Relaxed structures: RbLuO2

In RbLuO2, every Rb atom was replaced by Na, K or Cs. Each began in the structure of RbLuO2, and the atoms and the lattice relaxed within its symmetry.

RbLuO2 (P63/mmc), relaxed in PBEsol (VASP):
{"group": "P6_3/mmc", "cell": {"a": 3.389, "c": 12.854}, "sites": [["Lu", "2a", 0, 0, 0], ["O", "4f", "1/3", "2/3", 0.5878], ["Rb", "2c", "1/3", "2/3", 0.25]]}

NaLuO2 (P63/mmc), relaxed in r2SCAN (VASP):
{"group": "P6_3/mmc", "cell": {"a": 3.314, "c": 11.176}, "sites": [["Lu", "2a", 0, 0, 0], ["Na", "2c", "1/3", "2/3", 0.25], ["O", "4f", "1/3", "2/3", 0.6044]]}

NaLuO2 (P63/mmc), relaxed in PBEsol (VASP):
{"group": "P6_3/mmc", "cell": {"a": 3.303, "c": 11.186}, "sites": [["Lu", "2a", 0, 0, 0], ["Na", "2c", "1/3", "2/3", 0.25], ["O", "4f", "1/3", "2/3", 0.6037]]}

KLuO2 (P63/mmc), relaxed in r2SCAN (VASP):
{"group": "P6_3/mmc", "cell": {"a": 3.377, "c": 12.389}, "sites": [["K", "2c", "1/3", "2/3", 0.25], ["Lu", "2a", 0, 0, 0], ["O", "4f", "1/3", "2/3", 0.5923]]}

KLuO2 (P63/mmc), relaxed in PBEsol (VASP):
{"group": "P6_3/mmc", "cell": {"a": 3.36, "c": 12.312}, "sites": [["K", "2c", "1/3", "2/3", 0.25], ["Lu", "2a", 0, 0, 0], ["O", "4f", "1/3", "2/3", 0.5926]]}

CsLuO2 (P63/mmc), relaxed in PBEsol (VASP):
{"group": "P6_3/mmc", "cell": {"a": 3.444, "c": 13.46}, "sites": [["Cs", "2c", "1/3", "2/3", 0.25], ["Lu", "2a", 0, 0, 0], ["O", "4f", "1/3", "2/3", 0.5822]]}

CsLuO2 (P63/mmc), held on the lattice of RbLuO2, relaxed in r2SCAN (VASP):
{"group": "P6_3/mmc", "cell": {"a": 3.409, "c": 12.974}, "sites": [["Cs", "2c", "1/3", "2/3", 0.25], ["Lu", "2a", 0, 0, 0], ["O", "4f", "1/3", "2/3", 0.5838]]}

CsLuO2 (P63/mmc), held on the lattice of RbLuO2, relaxed in PBEsol (VASP):
{"group": "P6_3/mmc", "cell": {"a": 3.389, "c": 12.854}, "sites": [["Cs", "2c", "1/3", "2/3", 0.25], ["Lu", "2a", 0, 0, 0], ["O", "4f", "1/3", "2/3", 0.5844]]}
